Crystal record: Co2Pd2Fe3 (I4mm)

Co2Pd2Fe3 was derived from Co2Pd2Ni3 (Imm2; itself made from Ni by substitution) by replacing Ni by Fe.

Method
Structure relaxed by PBEsol in a DFT program. Also run on that structure: the hybrid HSE06. Relaxed separately: the machine-learned potential PET-OMat-S.

Computing times, on virtual CPUs of a shared AMD EPYC server
Method | k-points | One run
PBEsol | 14×14×14 | 3.3 min on 4 CPUs
r2SCAN | 14×14×14 | 3 min on 8 CPUs
HSE06 | 11×11×11 | 2.7 min on 16 CPUs
PET-OMat-S | n/a | under 1 s on 1 CPU
PBEsol+DMFT (w2dynamics) | 12×12×12 | not given
One run is the wall time to compute the 7-atom cell from scratch, at fixed geometry with those k-points, plus any analysis of its bands, orbitals and charges, which differs between methods. DMFT's k-points and times are for primitive cells, which can have fewer atoms, and one run covers its bands and all the iterations of its loop.

The cell's proportions changed by 61% as it relaxed. HSE06 tends to make a metal's bands too wide and its moments too large, so a GGA is often nearer to measurement. The density of states is a broadened average over interpolated bands, and can be 20% or more from the value at the Fermi level itself. Bulk Co2Pd2Fe3 was computed with parallel spins. At its relaxed geometry under PBEsol, the lower of two antiparallel starts ends within 15 meV per magnetic atom, so the true order is left open.

Structure
The crystal is tetragonal (I4mm). Its primitive cell in extended XYZ format, in Å:
7
Lattice="-2.7494 0 0 0 2.7492 0 1.3747 -1.3746 -11.3038" pbc="T T T"
Co -1.375 1.375 -11.107
Co -1.375 1.375 -4.704
Fe 0 0 -9.754
Fe -1.375 1.375 -8.233
Fe 0 0 -3.355
Pd 0 0 -6.493
Pd -1.375 1.375 -1.57

Properties
Property | PBEsol | HSE06 | PET-OMat-S
Formation energy (eV/atom) | 0.041 | n/a | 0.019
Spin moment per atom (μB) | 1.75 | 1.99 | n/a
Volume per atom (Å³) | 12.21 | n/a | 12.79
Bulk modulus (GPa) | n/a | n/a | 174
Density of states at E_F (states/eV per atom) | 0.66 | 0.30 | n/a

It has no band gap in PBEsol, and the states at the Fermi level are mainly Co d and Fe d. It has none in HSE06 either. The force field EAM has no result, as it relaxes the crystal to another structure. Dynamical mean-field theory (PBEsol+DMFT in w2dynamics; U = 7.3 eV and J = 0.88 eV on Co d; U = 6.6 eV and J = 0.82 eV on Fe d; U = 5.1 eV and J = 0.7 eV on Pd d) describes the paramagnet at 600 K. Such results depend on U and J. The paramagnet is a bad metal, in which d electrons of Fe scatter too strongly to form quasiparticles, so it has no mass enhancement. It has unscreened d moments of up to 2.5 μB.

Stability
At 0 K, PET-OMat-S finds no imaginary vibration in a supercell of 28 atoms. In PBEsol it is unstable against its elements.